Pb2TiCrO6 (P4/mmm)

This crystal was modelled from Ca2TiMnO6 (P4/mmm; itself made from SrTiO3 by substitution) by replacing Mn by Cr, then replacing Ca by Pb.

PBE: plane-wave DFT (VASP), gave the structure
SevenNet-0: machine-learned potential, relaxed for itself

Computing times, on virtual CPUs of a shared server
Method | k-points | One run
PBE (VASP) | 9×9×5 | 5 min on 2 CPUs
SCAN (VASP) | 9×9×5 | 7.5 min on 8 CPUs
SevenNet-0 | n/a | under 1 s on 1 CPU
One run is the wall time to compute the 10-atom cell from scratch, at fixed geometry with those k-points, plus any analysis of its bands, orbitals and charges, which differs between methods.

A machine-learned potential finds that this structure, once disturbed, distorts and gains at least 14 meV per atom. The density of states is a broadened average over interpolated bands, and can be 20% or more from the value at the Fermi level itself. PBE often misses the gap of magnetic compounds like this one. Bulk Pb2TiCrO6 was computed with parallel spins. At its relaxed geometry under PBE, one antiparallel start ends about 70 meV per magnetic atom higher, and no other order was tried.

The crystal is tetragonal, P4/mmm (No. 123), with a = 3.920 Å, c = 7.866 Å. Its sites are O 2f (0, 1/2, 0), 2h (1/2, 1/2, 0.246), 2e (0, 1/2, 1/2); Pb 2g (0, 0, 0.245); Ti 1d (1/2, 1/2, 1/2); Cr 1c (1/2, 1/2, 0).

At 0 K, SevenNet-0 finds it unstable, with imaginary vibration at the zone centre (down to 136i cm⁻¹).

Formation energy (eV/atom): PBE gives −1.913
Spin moment per atom (μB): PBE gives 0.20
Volume per atom (Å³): PBE gives 12.09, SevenNet-0 gives 12.29
Bulk modulus (GPa): SevenNet-0 gives 152
Density of states at E_F (states/eV per atom): PBE gives 0.32

It has no band gap in PBE, and the states at the Fermi level are mainly Cr d and O p.